Relaxed structures from a DFT study of Na on Al's site in AlP (F-43m)

They can include metastable forms and reference structures, such as a clean host or a free molecule. Learned potentials proposed many of the starting structures, and made any amorphous part.

A periodic cell (Al26NaP27, charge -2), relaxed in r2SCAN with forces of up to 0.13 eV/Å left:
54
Lattice="-8.2175 0 8.2175 0 8.2175 8.2175 -8.2175 8.2175 0" pbc="T T T"
Na -8.211 8.209 0.011
P -4.108 4.118 4.107
P -6.851 6.852 4.094
P -9.596 9.596 4.094
Al -5.484 5.493 5.483
Al -8.222 8.221 5.462
Al -10.95 10.957 5.484
P -6.842 4.106 6.842
P -9.59 6.846 6.844
P -12.339 9.595 6.84
P -6.846 9.592 6.845
P -9.588 12.348 6.846
P -4.097 6.849 6.85
Al -8.217 5.464 8.219
Al -10.97 8.22 8.214
Al -5.463 8.22 8.221
Al -8.218 10.973 8.217
Al -13.706 10.95 8.254
Al -10.954 13.7 8.262
P -9.593 4.105 9.593
P -6.842 6.846 9.591
P -12.339 6.852 9.585
P -9.589 9.591 9.589
P -4.097 9.595 9.595
P -12.329 12.319 9.572
P -6.848 12.348 9.585
P -14.973 9.689 9.681
P -9.684 14.976 9.682
Al -13.705 8.261 10.947
Al -16.397 10.95 10.947
Al -5.487 10.957 10.95
Al -10.95 5.495 10.951
Al -8.214 8.218 10.971
Al -10.969 10.961 10.972
Al -13.686 13.676 10.966
Al -8.262 13.701 10.952
Al -10.955 16.393 10.954
P -9.585 6.851 12.34
P -12.323 9.567 12.329
P -6.841 9.593 12.338
P -15.08 12.32 12.324
P -9.569 12.318 12.332
P -12.326 15.074 12.327
Al -10.943 8.259 13.711
Al -8.254 10.945 13.709
Al -13.68 10.961 13.683
Al -16.39 13.702 13.7
Al -10.965 13.675 13.687
Al -13.698 16.393 13.698
P -9.674 9.682 14.98
P -14.972 14.979 14.97
P -12.32 12.317 15.083
Al -10.943 10.945 16.398
Al -13.699 13.702 16.389

A periodic cell (Al26NaP27, net moment 2 μB), relaxed in r2SCAN with forces of up to 0.12 eV/Å left:
54
Lattice="-8.2175 0 8.2175 0 8.2175 8.2175 -8.2175 8.2175 0" pbc="T T T"
Al -5.413 5.439 0.026
Al -5.478 2.755 2.741
Al -2.771 0.051 2.763
Al -8.194 5.438 2.805
P -4.11 4.132 4.106
P -6.845 6.879 4.104
P -9.588 9.614 4.107
Al -5.454 0.051 5.446
Al -8.229 2.731 5.519
Al -2.744 2.757 5.474
Al -10.946 5.48 5.489
Al -5.478 5.507 5.473
Al -8.22 8.234 5.473
P -6.85 4.146 6.835
P -9.589 6.871 6.846
P -4.11 6.883 6.835
P -12.328 9.613 6.848
P -6.847 9.605 6.844
P -9.587 12.341 6.847
Al -10.915 2.73 8.208
Al -5.509 2.753 8.202
Al -8.219 5.497 8.217
Al -2.801 5.452 8.182
Al -10.961 8.233 8.215
Al -5.475 8.234 8.218
Al -8.219 10.963 8.216
Na -8.181 16.149 8.253
P -9.598 4.144 9.587
P -12.331 6.88 9.592
P -6.849 6.871 9.584
P -9.591 9.604 9.588
P -4.111 9.617 9.581
P -15.006 9.686 9.647
P -12.352 12.313 9.588
P -6.851 12.34 9.584
P -9.826 14.824 9.827
Al -8.23 2.752 10.928
Al -5.491 5.486 10.944
Al -10.96 5.507 10.957
Al -8.216 8.233 10.959
Al -13.699 8.273 10.954
Al -10.963 10.964 10.966
P -9.599 6.883 12.326
P -12.32 9.595 12.333
P -6.855 9.616 12.324
P -15.065 12.313 12.301
P -12.326 15.06 12.325
P -9.587 12.304 12.359
Al -8.251 5.451 13.633
Al -10.932 8.285 13.721
Al -13.687 10.964 13.689
P -14.825 14.823 14.825
P -9.597 9.634 15.055
P -12.293 12.304 15.065

A periodic cell (Al26NaP27, charge +2), relaxed in r2SCAN with forces of up to 0.15 eV/Å left:
54
Lattice="-8.2175 0 8.2175 0 8.2175 8.2175 -8.2175 8.2175 0" pbc="T T T"
Al -5.495 5.528 0.159
Al -5.677 8.049 2.5
Al -5.25 2.701 2.718
Al -10.888 8.118 2.797
Al -8.157 5.274 2.905
Al -0.234 3.072 3.045
P -3.945 4.1 4.118
P -9.473 9.533 4.113
P -6.818 6.734 4.152
Al -7.836 2.756 5.42
Al -5.299 5.484 5.485
Al -8.126 8.164 5.514
Al -10.783 10.994 5.505
Al -5.589 10.982 5.48
Al -11.046 5.511 5.57
Al -13.551 8.251 5.551
Al -0.018 5.758 5.747
P -9.538 6.816 6.841
P -12.126 9.603 6.824
P -6.698 4.142 6.857
P -3.965 6.914 6.869
P -6.829 9.578 6.892
P -9.51 12.383 6.948
Na -1.218 8.217 7.901
Al -11.004 2.937 8.113
Al -13.733 10.714 8.12
Al -8.108 5.511 8.192
Al -10.866 8.191 8.234
Al -5.393 8.243 8.215
Al -8.172 10.951 8.282
Al -11.036 13.55 8.33
P -15.162 8.879 8.817
P -9.519 4.153 9.524
P -3.883 9.554 9.512
P -12.21 6.824 9.625
P -6.795 6.9 9.575
P -9.572 9.604 9.629
P -12.543 12.195 9.575
P -6.773 12.243 9.696
P -9.722 14.639 9.93
Al -11.14 10.847 10.89
Al -10.841 5.515 10.999
Al -5.51 5.497 10.97
Al -8.153 8.263 10.959
P -12.696 9.567 12.122
P -6.646 9.547 12.279
P -9.543 6.969 12.377
P -12.346 15.054 12.355
P -15.128 12.552 12.496
P -9.888 11.957 12.641
Al -11.162 8.336 13.413
P -9.971 10.307 14.279
P -12.514 12.429 15.09
P -14.91 15.429 15.421

A periodic cell (Al26NaP27, charge -1, net moment 1 μB), relaxed in r2SCAN:
54
Lattice="-8.2175 0 8.2175 0 8.2175 8.2175 -8.2175 8.2175 0" pbc="T T T"
Al -5.48 2.767 2.737
Al -2.761 0.055 2.761
Al -8.224 5.458 2.798
P -4.108 4.14 4.108
P -6.848 6.872 4.111
P -9.584 9.623 4.111
Al -5.457 0.054 5.458
Al -2.736 2.768 5.481
Al -10.947 5.478 5.488
Al -5.488 5.498 5.487
Al -8.22 8.236 5.475
P -6.848 4.119 6.848
P -4.112 6.871 6.847
P -6.849 9.613 6.848
P -9.585 12.365 6.849
P -9.584 6.869 6.851
P -12.323 9.622 6.851
Al -13.639 5.459 8.211
Al -8.216 5.48 8.218
Al -2.796 5.459 8.224
Al -10.959 8.236 8.215
Al -5.474 8.236 8.22
Al -8.218 10.983 8.217
Na -8.217 16.15 8.225
Al -13.737 10.939 8.256
P -9.586 4.119 9.586
P -12.323 6.872 9.587
P -6.849 6.869 9.585
P -15.032 9.616 9.619
P -9.586 9.613 9.587
P -4.112 9.622 9.583
P -12.358 12.308 9.585
P -6.85 12.363 9.585
P -9.813 14.872 9.814
Al -10.946 5.499 10.946
Al -13.709 8.276 10.942
Al -16.395 10.939 10.914
Al -5.485 5.48 10.95
Al -8.214 8.235 10.961
Al -10.968 10.968 10.972
P -9.587 6.871 12.324
P -12.325 9.585 12.327
P -6.851 9.622 12.323
P -15.068 12.308 12.295
P -12.325 15.071 12.328
P -9.582 12.307 12.36
Al -8.208 5.46 13.639
Al -10.941 8.275 13.711
Al -8.256 10.935 13.741
Al -13.681 10.968 13.684
P -14.843 14.876 14.845
P -9.618 9.612 15.035
P -12.294 12.307 15.071
Al -10.912 10.936 16.396

A periodic cell (Al26NaP27, charge +1, net moment 1 μB), relaxed in r2SCAN with forces of up to 0.14 eV/Å left:
54
Lattice="-8.2175 0 8.2175 0 8.2175 8.2175 -8.2175 8.2175 0" pbc="T T T"
Al -5.588 5.526 0.082
Al -5.668 8.198 2.622
Al -5.285 2.713 2.7
Al -10.889 8.18 2.818
Al -8.11 5.316 2.909
P -4.011 4.115 4.117
P -9.536 9.581 4.135
P -6.822 6.781 4.193
Al -7.765 2.765 5.477
Al -5.301 5.528 5.511
Al -0.039 5.483 5.473
Al -13.654 8.216 5.54
Al -8.205 8.192 5.509
Al -10.902 10.941 5.504
Al -5.574 10.969 5.459
Al -11.05 5.493 5.591
P -6.682 4.203 6.906
P -9.591 6.841 6.866
P -3.919 6.931 6.882
P -12.295 9.6 6.874
P -6.838 9.568 6.879
P -9.557 12.314 6.883
Na -0.749 8.303 7.996
Al -10.984 2.945 8.128
Al -8.173 5.516 8.218
Al -10.97 8.2 8.239
Al -5.394 8.239 8.207
Al -8.211 10.926 8.249
Al -13.719 10.876 8.293
Al -10.942 13.603 8.289
P -15.21 9.538 9.461
P -3.907 9.566 9.509
P -9.557 4.153 9.555
P -12.363 6.857 9.604
P -6.788 6.886 9.571
P -9.599 9.58 9.611
P -12.38 12.294 9.61
P -6.822 12.235 9.668
P -9.692 14.696 9.941
Al -8.207 2.705 10.898
Al -10.932 5.508 10.931
Al -8.179 8.23 10.935
Al -11.081 10.856 10.935
Al -5.497 5.474 10.97
P -12.551 9.558 12.226
P -6.682 9.55 12.247
P -9.572 6.897 12.299
P -15.126 12.344 12.294
P -12.336 15.045 12.353
P -9.822 11.946 12.7
Al -11.036 8.311 13.476
P -9.887 10.293 14.34
P -15.06 15.038 15.016
P -12.514 12.398 15.091

A periodic cell (Al26NaP27, charge +3, net moment 1 μB), relaxed in r2SCAN with forces of up to 0.18 eV/Å left:
54
Lattice="-8.2175 0 8.2175 0 8.2175 8.2175 -8.2175 8.2175 0" pbc="T T T"
Al -5.491 5.527 0.156
Al -5.686 8.038 2.492
Al -5.249 2.723 2.711
Al -10.876 8.267 2.815
Al -8.153 5.179 3.029
Al -0.221 3.125 3.058
P -3.94 4.11 4.114
P -9.438 9.581 4.143
P -6.834 6.738 4.158
Al -7.794 2.707 5.437
Al -5.295 5.489 5.477
Al -13.517 8.243 5.517
Al -8.118 8.173 5.535
Al -10.792 11.019 5.522
Al -5.588 10.985 5.477
Al -11.03 5.503 5.582
P -6.691 4.144 6.847
P -9.534 6.817 6.839
P -12.124 9.592 6.818
P -3.963 6.935 6.864
P -6.826 9.595 6.9
P -9.49 12.401 6.956
Na -1.309 8.193 7.96
Al -10.981 2.971 8.095
Al -13.746 10.697 8.103
Al -8.102 5.513 8.183
Al -10.864 8.184 8.234
Al -5.397 8.252 8.213
Al -8.175 10.95 8.294
Al -11.083 13.52 8.275
P -15.187 8.845 8.797
P -9.507 4.165 9.522
P -3.878 9.589 9.48
P -12.215 6.824 9.619
P -6.784 6.896 9.562
P -9.574 9.598 9.628
P -12.548 12.175 9.573
P -6.796 12.266 9.705
P -9.871 14.549 10.079
Al -8.15 8.251 10.942
Al -11.153 10.815 10.887
Al -10.841 5.523 10.99
Al -5.507 5.496 10.95
P -12.713 9.559 12.122
P -6.624 9.528 12.25
P -12.272 15.033 12.294
P -9.539 6.969 12.362
P -15.106 12.579 12.507
P -9.904 11.928 12.648
Al -11.155 8.336 13.386
Al -8.23 5.776 13.949
P -9.946 10.306 14.261
P -12.513 12.433 15.081
P -14.903 15.407 15.391

A periodic cell (Al26NaP27, charge +2), relaxed in r2SCAN with forces of up to 0.14 eV/Å left:
54
Lattice="-8.2175 0 8.2175 0 8.2175 8.2175 -8.2175 8.2175 0" pbc="T T T"
Al -5.542 5.39 0.36
Al -0.563 2.731 2.629
Al -8.273 5.551 2.733
Al -2.879 5.565 2.881
Al -5.502 8.329 2.972
P -4.208 4.106 4.188
P -6.896 6.883 4.161
P -9.776 9.557 4.162
Al -10.928 5.588 5.347
Al -8.212 13.3 5.253
Al -5.445 10.82 5.422
Al -8.29 2.786 5.544
Al -5.521 5.524 5.549
Al -8.273 8.25 5.485
Al -2.915 2.693 5.567
Al -2.633 8.22 5.62
P -9.676 6.907 6.849
P -6.848 9.578 6.83
P -9.574 12.21 6.811
P -6.904 4.159 6.901
P -4.072 6.849 6.877
P -12.531 9.521 6.972
Na -15.74 8.403 7.976
Al -8.287 5.547 8.203
Al -5.479 8.203 8.203
Al -8.226 10.882 8.234
Al -2.894 11.024 8.245
Al -10.758 13.793 8.18
Al -5.455 2.957 8.306
Al -11.023 8.231 8.274
P -9.841 4.312 9.537
P -12.108 12.387 9.52
P -9.368 15.177 9.453
P -6.864 6.843 9.57
P -9.584 9.527 9.625
P -4.201 9.633 9.594
P -12.458 6.964 9.698
P -6.94 12.209 9.726
P -14.859 10.304 10.279
Al -2.652 8.208 10.739
Al -5.356 5.486 10.778
Al -8.214 8.157 10.997
Al -10.888 10.962 10.975
Al -5.551 10.872 11.101
P -14.849 11.948 11.874
P -12.245 15.11 12.121
P -9.566 12.368 12.332
P -9.516 6.767 12.417
P -12.156 9.555 12.402
P -6.924 9.488 12.476
Al -13.594 16.304 13.594
P -14.449 14.197 14.631
P -12.696 12.694 14.748
P -9.714 9.797 15.135

A periodic cell (Al26NaP27, charge +3, net moment 1 μB), relaxed in r2SCAN:
54
Lattice="-8.2175 0 8.2175 0 8.2175 8.2175 -8.2175 8.2175 0" pbc="T T T"
Al -5.532 5.39 0.378
Al -0.55 2.746 2.651
Al -8.234 5.564 2.739
Al -2.876 5.548 2.874
Al -5.482 8.333 2.981
P -4.209 4.103 4.184
P -6.89 6.895 4.162
P -9.774 9.566 4.168
Al -8.205 13.283 5.254
Al -10.914 5.603 5.351
Al -5.456 10.825 5.42
Al -8.204 2.783 5.543
Al -5.529 5.513 5.534
Al -8.277 8.255 5.487
Al -2.923 2.692 5.569
Al -2.652 8.15 5.579
P -6.857 9.589 6.824
P -9.579 12.208 6.807
P -6.884 4.157 6.924
P -4.098 6.841 6.868
P -9.668 6.912 6.853
P -12.522 9.516 6.98
Na -15.733 8.407 7.988
Al -10.792 13.774 8.139
Al -8.28 5.556 8.203
Al -5.498 8.207 8.191
Al -8.236 10.883 8.23
Al -5.433 2.947 8.318
Al -11.016 8.229 8.279
Al -2.956 11.078 8.252
P -9.827 4.302 9.523
P -12.096 12.387 9.537
P -9.459 15.171 9.477
P -6.859 6.847 9.569
P -9.575 9.523 9.625
P -4.225 9.644 9.579
P -12.445 6.962 9.705
P -6.948 12.209 9.724
P -14.848 10.295 10.28
Al -5.356 5.495 10.772
Al -2.7 8.262 10.768
Al -8.212 8.152 10.991
Al -10.863 10.959 10.974
Al -5.556 10.88 11.106
P -14.844 11.954 11.867
P -12.245 15.105 12.127
P -9.501 6.742 12.402
P -12.141 9.572 12.414
P -9.549 12.353 12.355
P -6.907 9.464 12.475
Al -13.581 16.296 13.614
P -14.445 14.188 14.647
P -12.685 12.69 14.736
P -9.793 9.816 15.063

A periodic cell (Al63NaP64, charge -2), relaxed in r2SCAN:
128
Lattice="-10.9567 0 10.9567 0 10.9567 10.9567 -10.9567 10.9567 0" pbc="T T T"
Na -10.955 10.951 0.003
P -4.109 4.112 4.108
P -6.85 6.853 4.107
P -9.591 9.59 4.098
P -12.329 12.328 4.098
Al -5.478 -0.002 5.478
Al -5.479 5.482 5.478
Al -8.228 8.229 5.47
Al -10.96 10.957 5.463
Al -13.689 13.689 5.471
Al -10.954 16.434 5.478
P -6.849 4.111 6.848
P -9.585 6.852 6.848
P -4.108 6.853 6.849
P -12.328 9.587 6.845
P -6.85 9.586 6.849
P -15.064 12.332 6.849
P -9.589 12.327 6.844
P -12.331 15.066 6.85
Al -8.226 5.474 8.225
Al -10.961 8.215 8.216
Al -5.471 8.228 8.227
Al -13.699 10.953 8.215
Al -8.216 10.96 8.216
Al -16.442 13.689 8.225
Al -10.954 13.698 8.215
Al -13.687 16.445 8.226
P -9.586 4.103 9.586
P -12.326 6.845 9.587
P -6.849 6.851 9.585
P -15.069 9.587 9.586
P -9.588 9.588 9.587
P -4.1 9.589 9.59
P -17.815 12.328 9.584
P -12.328 12.328 9.586
P -6.845 12.326 9.589
P -15.063 15.066 9.583
P -9.587 15.069 9.587
P -12.325 17.818 9.588
Al -10.956 5.463 10.957
Al -13.697 8.216 10.953
Al -8.216 8.215 10.96
Al -16.45 10.957 10.954
Al -10.957 10.957 10.957
Al -5.463 10.956 10.96
Al -19.174 13.697 10.993
Al -13.698 13.698 10.96
Al -8.216 13.698 10.954
Al -16.435 16.433 10.959
Al -5.478 16.433 10.954
Al -10.957 16.45 10.956
Al -13.7 19.171 10.998
P -12.328 4.103 12.328
P -9.587 6.845 12.327
P -15.065 6.852 12.329
P -17.815 9.59 12.323
P -12.326 9.588 12.326
P -6.845 9.586 12.328
P -15.069 12.327 12.325
P -9.587 12.328 12.327
P -4.1 12.328 12.329
P -17.787 15.083 12.321
P -12.327 15.069 12.326
P -6.851 15.066 12.33
P -15.086 17.784 12.323
P -9.59 17.818 12.324
P -20.428 12.447 12.442
P -12.446 20.428 12.445
Al -13.688 5.474 13.688
Al -16.444 8.229 13.686
Al -10.953 8.215 13.698
Al -19.175 10.996 13.695
Al -13.697 10.96 13.698
Al -8.216 10.953 13.698
Al -21.877 13.697 13.696
Al -16.443 13.697 13.699
Al -10.96 13.698 13.698
Al -5.473 13.689 13.688
Al -19.171 16.425 13.699
Al -13.7 16.439 13.701
Al -8.228 16.446 13.686
Al -16.429 19.168 13.7
Al -10.998 19.172 13.699
Al -13.7 21.874 13.7
P -12.329 6.852 15.065
P -15.064 9.585 15.063
P -9.585 9.586 15.069
P -17.786 12.322 15.084
P -12.325 12.326 15.069
P -6.85 12.331 15.064
P -20.549 15.083 15.083
P -15.065 15.061 15.066
P -9.583 15.066 15.063
P -17.805 17.802 15.066
P -12.323 17.783 15.086
P -15.086 20.547 15.086
Al -13.686 8.229 16.443
Al -16.435 10.96 16.435
Al -19.172 13.697 16.427
Al -13.698 13.696 16.445
Al -8.226 13.689 16.442
Al -16.435 16.43 16.436
Al -10.96 16.433 16.436
Al -19.17 19.168 16.442
Al -13.7 19.168 16.429
Al -10.954 10.956 16.451
P -12.323 9.589 17.815
P -15.083 12.321 17.788
P -9.585 12.327 17.814
P -17.804 15.062 17.805
P -12.32 15.082 17.788
P -20.547 17.784 17.784
P -15.065 17.801 17.805
P -17.784 20.547 17.784
Al -13.694 10.995 19.176
Al -16.426 13.696 19.173
Al -10.993 13.696 19.175
Al -19.17 16.439 19.17
Al -13.698 16.424 19.172
Al -21.872 19.172 19.171
Al -16.441 19.168 19.17
Al -19.17 21.874 19.17
P -12.441 12.444 20.43
P -20.426 20.429 20.425
P -17.784 17.784 20.547
P -15.083 15.082 20.55
Al -13.695 13.696 21.878
Al -19.171 19.172 21.872

A periodic cell (Al63NaP64, charge +2), relaxed in r2SCAN:
128
Lattice="-10.9567 0 10.9567 0 10.9567 10.9567 -10.9567 10.9567 0" pbc="T T T"
Al -5.309 5.264 0.219
Al -8.257 8.164 0.357
Al -0.452 2.73 2.721
Al -2.865 5.505 2.704
Al -8.251 5.448 2.825
Al -5.549 8.27 2.821
Al -8.179 11.051 3.011
P -4.173 4.109 4.088
P -6.878 6.847 4.147
P -9.621 9.592 4.15
P -12.477 12.248 4.16
Al -0.175 5.396 5.343
Al -2.863 2.708 5.486
Al -10.967 5.47 5.508
Al -5.503 5.468 5.502
Al -8.236 8.225 5.519
Al -2.704 8.19 5.499
Al -10.993 10.95 5.505
Al -8.13 13.614 5.514
Al -5.36 10.911 5.571
P -4.094 6.828 6.839
P -9.585 12.313 6.837
P -12.346 14.99 6.784
P -6.881 4.097 6.862
P -9.604 6.851 6.867
P -12.376 9.59 6.86
P -6.821 9.572 6.858
P -15.16 12.309 6.869
Al -8.348 16.404 8.113
Al -10.945 18.956 8.061
Al -8.225 5.489 8.229
Al -10.982 8.225 8.212
Al -5.441 8.217 8.228
Al -8.213 10.929 8.207
Al -13.739 10.968 8.214
Al -5.501 13.649 8.195
Al -10.961 13.666 8.2
Al -13.683 16.409 8.186
Al -5.552 2.727 8.253
P -15.041 15.03 9.544
P -9.608 4.118 9.593
P -6.821 6.845 9.572
P -12.358 6.861 9.584
P -15.137 9.614 9.585
P -9.595 9.578 9.571
P -4.059 9.575 9.588
P -12.341 12.319 9.568
P -6.853 12.3 9.575
P -9.612 15.059 9.567
P -12.313 17.772 9.562
P -17.924 12.31 9.662
Al -10.974 5.493 10.936
Al -5.358 5.536 10.894
Al -13.726 8.248 10.914
Al -8.205 8.212 10.922
Al -5.462 10.925 10.931
Al -10.964 10.95 10.928
Al -8.243 13.661 10.907
Al -8.167 2.929 11.019
Na -21.221 10.987 11.04
Al -16.469 10.988 10.985
Al -13.689 13.686 10.954
Al -10.981 16.407 10.957
Al -13.601 19.223 10.983
P -12.48 4.184 12.244
P -9.58 6.835 12.293
P -15.168 6.951 12.309
P -12.346 9.584 12.292
P -6.848 9.572 12.298
P -15.052 12.313 12.331
P -9.607 12.326 12.299
P -4.115 12.311 12.3
P -12.335 15.05 12.336
P -17.618 15.131 12.283
P -6.927 15.056 12.324
P -14.995 17.828 12.3
P -12.226 20.563 12.302
P -17.878 9.713 12.435
P -9.681 17.729 12.456
P -20.257 13.01 13.02
Al -8.121 5.484 13.564
Al -10.952 8.218 13.631
Al -5.465 8.195 13.644
Al -8.223 10.949 13.643
Al -13.692 21.811 13.602
Al -13.679 10.947 13.7
Al -16.361 13.705 13.718
Al -10.964 13.679 13.699
Al -5.496 13.666 13.659
Al -13.682 16.446 13.705
Al -11.06 19.194 13.749
P -20.313 14.669 14.662
P -12.366 6.829 14.953
P -9.609 9.589 15.006
P -6.885 12.344 15.016
P -17.792 17.771 15.015
P -15.069 20.517 15.018
P -15.019 9.559 15.082
P -12.322 12.312 15.078
P -9.612 15.023 15.111
P -15.028 15.073 15.092
P -12.352 17.788 15.129
P -17.619 12.318 15.188
Al -8.227 8.2 16.308
Al -5.458 10.987 16.308
Al -10.95 10.929 16.429
Al -16.433 16.431 16.419
Al -13.74 19.171 16.445
Al -13.673 13.689 16.462
Al -8.235 13.657 16.463
P -20.577 17.634 17.522
P -17.785 20.58 17.611
P -12.275 9.55 17.829
P -9.609 12.283 17.841
P -17.806 15.084 17.811
P -12.323 15.069 17.828
P -15.122 17.81 17.833
P -14.991 12.309 17.865
Al -16.476 19.298 19.069
Al -19.089 21.865 19.069
Al -11.006 13.667 19.212
Al -13.703 16.451 19.16
Al -13.595 10.974 19.257
P -18.342 18.3 20.223
P -19.992 19.891 20.179
P -15.112 15.072 20.495
P -12.243 12.304 20.605
Al -13.707 13.623 21.826

A periodic cell (Al63NaP64, charge -1, net moment 1 μB), relaxed in r2SCAN:
128
Lattice="-10.9567 0 10.9567 0 10.9567 10.9567 -10.9567 10.9567 0" pbc="T T T"
Al -5.463 5.46 0.003
Al -2.758 0.018 2.759
Al -10.954 8.175 2.787
P -4.108 4.106 4.108
P -6.848 6.845 4.109
P -9.581 9.589 4.107
P -12.318 12.333 4.106
Al -10.953 5.459 5.494
Al -5.479 5.473 5.478
Al -0.002 5.46 5.463
Al -13.693 8.207 5.484
Al -8.223 8.217 5.477
Al -16.435 10.956 5.479
Al -10.958 10.951 5.47
Al -5.478 10.952 5.479
Al -13.692 13.688 5.474
P -6.849 4.106 6.849
P -4.109 6.845 6.847
P -12.324 9.584 6.849
P -6.849 9.578 6.849
P -15.065 12.324 6.848
P -9.587 12.32 6.847
P -12.33 15.06 6.848
P -9.584 6.844 6.852
Al -8.199 0.016 8.199
Al -8.228 5.464 8.228
Al -16.429 8.207 8.22
Al -10.958 8.208 8.22
Al -5.476 8.217 8.223
Al -13.697 10.95 8.217
Al -8.216 10.952 8.216
Al -16.44 13.687 8.221
Al -10.955 13.69 8.214
Al -13.696 16.431 8.217
Al -8.214 16.424 8.215
P -9.588 4.093 9.589
P -12.325 6.839 9.588
P -6.852 6.843 9.584
P -15.064 9.584 9.589
P -9.587 9.582 9.588
P -4.107 9.589 9.581
P -17.808 12.332 9.595
P -12.326 12.323 9.587
P -6.846 12.32 9.588
P -15.065 15.059 9.583
P -9.589 15.06 9.589
P -12.328 17.801 9.585
Al -10.956 5.457 10.957
Al -5.493 5.459 10.954
Al -19.127 8.176 10.959
Al -13.694 8.208 10.955
Al -8.219 8.208 10.959
Al -2.786 8.175 10.953
Al -16.443 10.951 10.955
Al -10.956 10.951 10.957
Al -5.47 10.951 10.959
Al -19.192 13.682 11.001
Al -13.699 13.69 10.958
Al -8.214 13.69 10.956
Al -10.956 16.435 10.957
Na -10.957 21.716 10.958
P -12.324 4.093 12.325
P -15.061 6.844 12.33
P -9.587 6.839 12.326
P -17.807 9.589 12.332
P -12.325 9.582 12.326
P -6.849 9.583 12.325
P -15.066 12.32 12.326
P -9.586 12.323 12.327
P -4.105 12.332 12.319
P -17.798 15.067 12.325
P -12.324 15.06 12.325
P -6.847 15.059 12.331
P -15.097 17.765 12.329
P -9.585 17.801 12.329
P -20.474 12.381 12.397
P -12.529 20.324 12.53
Al -13.685 5.464 13.685
Al -16.437 8.217 13.691
Al -10.954 8.208 13.695
Al -19.176 11 13.694
Al -13.697 10.952 13.697
Al -8.216 10.95 13.697
Al -21.869 13.683 13.678
Al -16.442 13.689 13.698
Al -10.957 13.69 13.7
Al -5.473 13.688 13.693
Al -19.173 16.422 13.697
Al -13.698 16.424 13.7
Al -8.216 16.43 13.697
Al -16.44 19.164 13.694
P -12.33 6.844 15.062
P -15.064 9.578 15.064
P -9.588 9.583 15.065
P -17.787 12.318 15.084
P -12.325 12.32 15.067
P -6.848 12.324 15.065
P -20.545 15.068 15.072
P -15.065 15.054 15.066
P -9.582 15.059 15.066
P -17.803 17.797 15.067
P -12.329 17.765 15.099
P -15.079 20.533 15.08
Al -13.69 8.217 16.437
Al -10.954 10.951 16.443
Al -19.172 13.689 16.428
Al -13.696 13.689 16.444
Al -8.22 13.687 16.44
Al -16.434 16.423 16.436
Al -19.176 19.164 16.431
P -12.331 9.588 17.807
P -15.083 12.317 17.788
P -9.594 12.332 17.808
P -17.804 15.055 17.806
P -12.323 15.067 17.799
P -20.541 17.766 17.772
P -15.066 17.796 17.805
P -17.79 20.532 17.791
Al -10.958 8.176 19.127
Al -13.693 10.999 19.177
Al -16.426 13.689 19.174
Al -11 13.681 19.193
Al -13.695 16.422 19.174
P -20.343 20.326 20.343
P -12.396 12.38 20.473
P -15.071 15.067 20.547
P -17.772 17.765 20.541
Al -13.676 13.681 21.87
